Computed properties of Rb5AgO2S (P4/mmm)

Rb5AgO2S was modelled from Rb5AgO2Te (P4/mmm) by replacing Te by S.

How was it computed?
We optimised the atoms and lattice with plane-wave HSE06 in VASP, keeping the symmetry. For comparison we relaxed it with r2SCAN (VASP) and the machine-learned potential MACE-MPA-0.

Computing times, on virtual CPUs of a shared Intel Xeon server
Method | k-points | One run
HSE06 (VASP) | 3×3×2 | 5.8 min on 4 CPUs
r2SCAN (VASP) | 5×5×3 | 3.9 min on 1 CPU
MS2 (VASP) | 5×5×3 | 7.4 min on 1 CPU
r2SCAN-L (VASP) | 5×5×3 | 4.5 min on 6 CPUs
DD-r2SCANH (VASP) | 3×3×2 | 1.8 min on 8 CPUs
G0W0@PBE (VASP) | 3×3×2 | 16 min on 16 CPUs
evGW@r2SCAN (VASP) | 2×2×1 | 14 min on 16 CPUs
MACE-MPA-0 | n/a | under 1 s on 1 CPU
One run is the wall time to compute the 9-atom cell from scratch, at fixed geometry with those k-points, plus any analysis of its bands, orbitals and charges, which differs between methods. One run of DD-r2SCANH (VASP) leaves out the run for its permittivity. Semilocal runs correct the energies, forces and stresses of HSE06 (VASP) for a coarse k-mesh, and a single run's time leaves them out.

The formation energy's elemental references include the S8 molecule. The HSE06 k-mesh is coarse, which can put its gap about 0.05 eV off.

What does the calculation predict?
Property | HSE06 | r2SCAN | MACE-MPA-0
Band gap (eV) | 2.54 | 1.67 | n/a
Formation energy (eV/atom) | −0.948 | −1.102 | −0.999
Volume per atom (Å³) | 32.14 | 31.81 | 32.67
Bulk modulus (GPa) | n/a | n/a | 24
Harmonic-mean electron mass (m_e) | n/a | 0.622 | n/a

In HSE06 the gap is nearly direct; the valence edge is mainly O p and Ag d; the conduction edge is mainly Ag d, Rb s and O p. evGW@r2SCAN tends to overestimate gaps. The self-consistent evGW@r2SCAN in the program VASP gives a band gap of 3.53 eV. The hybrid DD-r2SCANH in the program VASP disagrees on the band gap, giving 3.83 eV.

What is known of its stability?
At 0 K, MACE-MPA-0 finds a vibration that is very soft or unstable.

Where are the atoms?
data_Rb5AgO2S
_symmetry_space_group_name_H-M 'P4/mmm'
_symmetry_Int_Tables_number 123
_cell_length_a 5.519
_cell_length_b 5.519
_cell_length_c 9.495
_cell_angle_alpha 90
_cell_angle_beta 90
_cell_angle_gamma 90
loop_
_atom_site_label
_atom_site_fract_x
_atom_site_fract_y
_atom_site_fract_z
O1 0 0 0.288
Rb1 0 0 0
Rb2 0 0.5 0.2426
Ag1 0 0 0.5
S1 0.5 0.5 0